Relaxed structures: WSi2

In WSi2, every W atom was replaced by V, Mo or Ta. Each began in the structure of WSi2, and the atoms and the lattice relaxed within its symmetry.

VSi2 (I4/mmm), relaxed in PBE (GPAW):
{"group": "I4/mmm", "cell": {"a": 3.149, "c": 7.821}, "sites": [["Si", "4e", 0, 0, 0.3353], ["V", "2a", 0, 0, 0]]}

VSi2 (I4/mmm), held on the lattice of WSi2, relaxed in PBE (GPAW):
{"group": "I4/mmm", "cell": {"a": 3.231, "c": 7.877}, "sites": [["Si", "4e", 0, 0, 0.3355], ["V", "2a", 0, 0, 0]]}
